Relaxed structures: NbMo3S4Se4

In NbMo3S4Se4, every Mo atom was replaced by W, Re or Pt. Each began in the structure of NbMo3S4Se4, and the atoms and the lattice relaxed within its symmetry.

NbMo3S4Se4 (P-6m2), relaxed in rev-vdW-DF2 (VASP):
{"group": "P-6m2", "cell": {"a": 3.269, "c": 25.164}, "sites": [["Mo", "1e", "2/3", "1/3", 0], ["Mo", "2h", "1/3", "2/3", 0.24], ["Nb", "1f", "2/3", "1/3", 0.5], ["S", "2h", "1/3", "2/3", 0.061], ["S", "2i", "2/3", "1/3", 0.1797], ["Se", "2h", "1/3", "2/3", 0.4305], ["Se", "2i", "2/3", "1/3", 0.3077]]}

NbW3S4Se4 (P-6m2), relaxed in r2SCAN+D3(BJ) (VASP):
{"group": "P-6m2", "cell": {"a": 3.267, "c": 25.283}, "sites": [["Nb", "1f", "2/3", "1/3", 0.5], ["S", "2h", "1/3", "2/3", 0.0604], ["S", "2i", "2/3", "1/3", 0.1809], ["Se", "2h", "1/3", "2/3", 0.4317], ["Se", "2i", "2/3", "1/3", 0.3075], ["W", "1e", "2/3", "1/3", 0], ["W", "2h", "1/3", "2/3", 0.2407]]}

NbW3S4Se4 (P-6m2), relaxed in rev-vdW-DF2 (VASP):
{"group": "P-6m2", "cell": {"a": 3.267, "c": 25.305}, "sites": [["Nb", "1f", "2/3", "1/3", 0.5], ["S", "2h", "1/3", "2/3", 0.061], ["S", "2i", "2/3", "1/3", 0.1801], ["Se", "2h", "1/3", "2/3", 0.4308], ["Se", "2i", "2/3", "1/3", 0.3082], ["W", "1e", "2/3", "1/3", 0], ["W", "2h", "1/3", "2/3", 0.2405]]}

NbRe3S4Se4 (P-6m2), unstable to distortion according to a learned potential, relaxed in rev-vdW-DF2 (VASP):
{"group": "P-6m2", "cell": {"a": 3.339, "c": 24.197}, "sites": [["Nb", "1f", "2/3", "1/3", 0.5], ["Re", "1e", "2/3", "1/3", 0], ["Re", "2h", "1/3", "2/3", 0.2415], ["S", "2h", "1/3", "2/3", 0.0596], ["S", "2i", "2/3", "1/3", 0.183], ["Se", "2h", "1/3", "2/3", 0.4288], ["Se", "2i", "2/3", "1/3", 0.3099]]}

NbPt3S4Se4 (P-6m2), unstable to distortion according to a learned potential, relaxed in rev-vdW-DF2 (VASP):
{"group": "P-6m2", "cell": {"a": 3.469, "c": 22.925}, "sites": [["Nb", "1f", "2/3", "1/3", 0.5], ["Pt", "1e", "2/3", "1/3", 0], ["Pt", "2h", "1/3", "2/3", 0.2302], ["S", "2h", "1/3", "2/3", 0.0621], ["S", "2i", "2/3", "1/3", 0.1709], ["Se", "2h", "1/3", "2/3", 0.4271], ["Se", "2i", "2/3", "1/3", 0.3017]]}
